Crystal record: Pd2InAl (P63/mmc)

This crystal was derived from Pd2InAl (P4/mmm) by relaxing it anew from a structure of space group P63/mmc.

How was it computed?
Our DFT code relaxed the cell in r2SCAN, with our DFT code's soft PAW datasets, plane waves to 500 eV, Gaussian smearing of 0.1 eV. A copy was also relaxed with PBEsol (our DFT code).

Computing times, on virtual CPUs of a shared AMD EPYC server
Method | k-points | One run
r2SCAN (our DFT code) | 11×11×5 | 53 s on 1 CPU
PBEsol (our DFT code) | 11×11×5 | 39 s on 1 CPU
mBEEF (VASP) | 11×11×5 | not given
TPSS (VASP) | 11×11×5 | not given
HSE06 (our DFT code) | 9×9×4 | 48 s on 6 CPUs
HISS (our DFT code) | 9×9×4 | 1.8 min on 6 CPUs
One run is the wall time to compute the 8-atom cell from scratch, at fixed geometry with those k-points, plus any analysis of its bands, orbitals and charges, which differs between methods.

The resistivity is only the part that phonons cause in a perfect, ordered crystal, by the Boltzmann equation with harmonic phonons and no thermal expansion. In tests, half of 74 compounds measured 1.1 to 2 times r2SCAN's value, or 1.2 to 2.1 times PBEsol's, in part from their defects. A quarter measured more, carbides often several times as much, and a few about a third less than was computed. The mean over directions is the inverse of the mean conductivity, and is near a polycrystal's value.

Where are the atoms?
The crystal is hexagonal (P63/mmc). Its primitive cell in JSON:
{"lattice_angstrom": [[4.2452, 0.0, 0.0], [-2.1226, 3.6764, 0.0], [0.0, 0.0, 8.637]], "species": ["Al", "Al", "Pd", "Pd", "Pd", "Pd", "In", "In"], "fractional": [[0.0, 0.0, 0.0], [0.0, 0.0, 0.5], [0.3333, 0.6667, 0.5849], [0.6667, 0.3333, 0.4151], [0.6667, 0.3333, 0.0849], [0.3333, 0.6667, 0.9151], [0.3333, 0.6667, 0.25], [0.6667, 0.3333, 0.75]]}

What does the calculation predict?
Formation energy (eV/atom): r2SCAN gives −0.690, PBEsol gives −0.672
Volume per atom (Å³): r2SCAN gives 16.85, PBEsol gives 16.60
Resistivity from phonons at 300 K (mean over directions), in μΩ cm: r2SCAN gives 7.33, PBEsol gives 7.22
Bulk modulus (GPa): PBEsol gives 139

It has no band gap in r2SCAN. It has none in HSE06 or HISS either. RPA@r2SCAN in the program VASP has no result, as it didn't converge within the allowed steps.

What is known of its stability?
At 0 K, r2SCAN finds no imaginary vibration in a supercell of 256 atoms. In r2SCAN another structure, of space group P4/mmm, lies 51 meV/atom lower.